Relaxed structures: Ge2BiSbTe5

Biaxial strain was applied to Ge2BiSbTe5 in the (001) plane. Positive strain is tensile. Indices refer to the conventional cell of the ordered crystal (Cm). The atoms and the rest of the lattice relaxed, so that the only stress is the imposed one.

Ge2BiSbTe5 (Cm), -0.75% biaxial strain in the (001) plane, relaxed in r2SCAN (VASP):
{"group": "Cm", "cell": {"a": 13.575, "b": 6.083, "c": 9.613, "beta": 132.7}, "sites": [["Bi", "2a", 0.3035, 0, 0.1951], ["Ge", "2a", 0.0719, 0, 0.3572], ["Ge", "2a", 0.4854, 0, 0.9732], ["Sb", "2a", 0.1749, 0.5, 0.7746], ["Te", "2a", 0.0079, 0, 0.0191], ["Te", "2a", 0.1107, 0.5, 0.4152], ["Te", "2a", 0.2192, 0, 0.812], ["Te", "2a", 0.3157, 0.5, 0.2261], ["Te", "2a", 0.4107, 0, 0.6276]]}

Ge2BiSbTe5 (Cm), -0.75% biaxial strain in the (001) plane, relaxed in PBEsol (GPAW):
{"group": "Cm", "cell": {"a": 13.324, "b": 6.002, "c": 9.462, "beta": 134.24}, "sites": [["Bi", "2a", 0.3149, 0, 0.2114], ["Ge", "2a", 0.085, 0, 0.3646], ["Ge", "2a", 0.4859, 0, 0.986], ["Sb", "2a", 0.1835, 0.5, 0.7932], ["Te", "2a", 0.0001, 0, 0.0041], ["Te", "2a", 0.1178, 0.5, 0.4107], ["Te", "2a", 0.2054, 0, 0.7983], ["Te", "2a", 0.308, 0.5, 0.2146], ["Te", "2a", 0.3994, 0, 0.6171]]}

Ge2BiSbTe5 (Cm), -1.5% biaxial strain in the (001) plane, relaxed in r2SCAN (VASP):
{"group": "Cm", "cell": {"a": 13.473, "b": 6.037, "c": 9.585, "beta": 132.24}, "sites": [["Bi", "2a", 0.3023, 0, 0.1934], ["Ge", "2a", 0.0725, 0, 0.3591], ["Ge", "2a", 0.4856, 0, 0.9718], ["Sb", "2a", 0.1738, 0.5, 0.7711], ["Te", "2a", 0.0084, 0, 0.0207], ["Te", "2a", 0.1127, 0.5, 0.416], ["Te", "2a", 0.2188, 0, 0.8115], ["Te", "2a", 0.3163, 0.5, 0.2297], ["Te", "2a", 0.4096, 0, 0.6266]]}

Ge2BiSbTe5 (Cm), -1.5% biaxial strain in the (001) plane, relaxed in PBEsol (GPAW):
{"group": "Cm", "cell": {"a": 13.224, "b": 5.957, "c": 9.424, "beta": 133.78}, "sites": [["Bi", "2a", 0.3158, 0, 0.212], ["Ge", "2a", 0.0846, 0, 0.3649], ["Ge", "2a", 0.4859, 0, 0.9852], ["Sb", "2a", 0.1835, 0.5, 0.7924], ["Te", "2a", 0.0008, 0, 0.0051], ["Te", "2a", 0.1196, 0.5, 0.4116], ["Te", "2a", 0.2046, 0, 0.798], ["Te", "2a", 0.3066, 0.5, 0.2141], ["Te", "2a", 0.3986, 0, 0.6166]]}

Ge2BiSbTe5 (Cm), -2.25% biaxial strain in the (001) plane, relaxed in r2SCAN (VASP):
{"group": "Cm", "cell": {"a": 13.367, "b": 5.991, "c": 9.56, "beta": 131.72}, "sites": [["Bi", "2a", 0.3016, 0, 0.1918], ["Ge", "2a", 0.0727, 0, 0.3606], ["Ge", "2a", 0.4857, 0, 0.9703], ["Sb", "2a", 0.173, 0.5, 0.7683], ["Te", "2a", 0.009, 0, 0.0225], ["Te", "2a", 0.1146, 0.5, 0.417], ["Te", "2a", 0.2183, 0, 0.8111], ["Te", "2a", 0.3165, 0.5, 0.2329], ["Te", "2a", 0.4085, 0, 0.6256]]}

Ge2BiSbTe5 (Cm), -2.25% biaxial strain in the (001) plane, relaxed in PBEsol (GPAW):
{"group": "Cm", "cell": {"a": 13.118, "b": 5.912, "c": 9.383, "beta": 133.28}, "sites": [["Bi", "2a", 0.3157, 0, 0.2098], ["Ge", "2a", 0.0837, 0, 0.3657], ["Ge", "2a", 0.486, 0, 0.9827], ["Sb", "2a", 0.183, 0.5, 0.7905], ["Te", "2a", 0.0016, 0, 0.0071], ["Te", "2a", 0.1219, 0.5, 0.414], ["Te", "2a", 0.2041, 0, 0.7976], ["Te", "2a", 0.306, 0.5, 0.2168], ["Te", "2a", 0.3978, 0, 0.6159]]}

Ge2BiSbTe5 (Cm), -2.25% biaxial strain in the (001) plane, other dimensions held, relaxed in r2SCAN (VASP):
{"group": "Cm", "cell": {"a": 13.369, "b": 5.991, "c": 9.537, "beta": 132.48}, "sites": [["Bi", "2a", 0.3041, 0, 0.1949], ["Ge", "2a", 0.0749, 0, 0.3609], ["Ge", "2a", 0.4855, 0, 0.9726], ["Sb", "2a", 0.1749, 0.5, 0.7733], ["Te", "2a", 0.007, 0, 0.0185], ["Te", "2a", 0.1157, 0.5, 0.4171], ["Te", "2a", 0.2154, 0, 0.8082], ["Te", "2a", 0.3157, 0.5, 0.2306], ["Te", "2a", 0.4066, 0, 0.6239]]}

Ge2BiSbTe5 (Cm), -2.25% biaxial strain in the (001) plane, other dimensions held, relaxed in PBEsol (GPAW):
{"group": "Cm", "cell": {"a": 13.123, "b": 5.912, "c": 9.395, "beta": 134.02}, "sites": [["Bi", "2a", 0.3181, 0, 0.2123], ["Ge", "2a", 0.0867, 0, 0.3673], ["Ge", "2a", 0.4848, 0, 0.9836], ["Sb", "2a", 0.1862, 0.5, 0.7955], ["Te", "2a", 0.0001, 0, 0.0042], ["Te", "2a", 0.1238, 0.5, 0.4144], ["Te", "2a", 0.1992, 0, 0.7931], ["Te", "2a", 0.3049, 0.5, 0.2154], ["Te", "2a", 0.3963, 0, 0.6142]]}
